Crystal record: SrW2S6 (C2/m)

SrW2S6 was derived from SrW2O6 (C2/m) by replacing O by S.

The geometry is from r2SCAN (VASP, 520 eV cutoff) under symmetry constraints. Single-point runs followed with the hybrid HSE06 (VASP) and the hybrid HSEsol (VASP). Values from PBEsol (VASP) follow a separate relaxation.

Computing times, on virtual CPUs of a shared AMD EPYC server
Method | k-points | One run
r2SCAN (VASP) | 5×5×4 | not given
PBEsol (VASP) | 5×5×4 | not given
r2SCAN (Quantum ESPRESSO) | 5×5×4 | 7.8 min on 16 CPUs
r2SCAN-L (VASP) | 5×5×4 | not given
HSE06 (VASP) | 3×3×2 | not given
HSEsol (VASP) | 3×3×2 | not given
One run is the wall time to compute the 9-atom cell from scratch, at fixed geometry with those k-points, plus any analysis of its bands, orbitals and charges, which differs between methods.

Spin-orbit coupling is left out of the properties listed below, though the crystal holds W. The formation energy's elemental references include the S8 molecule. Optical values are for the mean permittivity over polarisations, from direct transitions, broadened by 0.1 eV or more, and lack excitons, local fields and phonons. They have a k-mesh of their own (8×8×6), which can leave them a few per cent off. For HSE06 and HSEsol they come from the transitions of r2SCAN, all moved by the difference between the direct gaps, which can jump by a few tenths of an eV where that gap changes its k-point or its bands. The onset of absorption is not the band gap. In tests on known crystals, it was typically 23% too low in PBEsol and 8% too low in r2SCAN, but 9% too high with the hybrid HSE06. HSEsol is HSE06's screened hybrid on PBEsol in place of PBE.

The crystal is monoclinic (C2/m). Its primitive cell in extended XYZ format, in Å:
9
Lattice="2.9973 -5.3201 -0.1524 2.9973 5.3201 -0.1524 -0.4485 0 6.7573" pbc="T T T"
S 2.024 0 4.901
S 3.522 0 1.552
S 3.841 -3.325 1.889
S 1.705 3.325 4.563
S 1.705 -3.325 4.563
S 3.841 3.325 1.889
Sr 0 0 0
W 2.773 -1.421 3.226
W 2.773 1.421 3.226

Sr has 6 S at 2.98 to 3.09 Å.

Property | Method and value
Band gap (eV) | r2SCAN gives 0.78, HSE06 gives 1.30, PBEsol gives 0.55, HSEsol gives 1.24
Formation energy (eV/atom) | r2SCAN gives −0.961, PBEsol gives −0.837
Volume per atom (Å³) | r2SCAN gives 23.86, PBEsol gives 23.08
Onset of strong absorption (10 per μm), in eV | r2SCAN gives 1.20, HSE06 gives 1.60, PBEsol gives 0.97, HSEsol gives 1.55
Reflectance at 589 nm (%) | r2SCAN gives 31.2, HSE06 gives 30.5, PBEsol gives 32.8, HSEsol gives 29.8
Refractive index at 589 nm | r2SCAN gives 3.11, HSE06 gives 2.97, PBEsol gives 3.02, HSEsol gives 2.97

In r2SCAN the gap is indirect; the valence edge is mainly W d and S p; the conduction edge is mainly W d.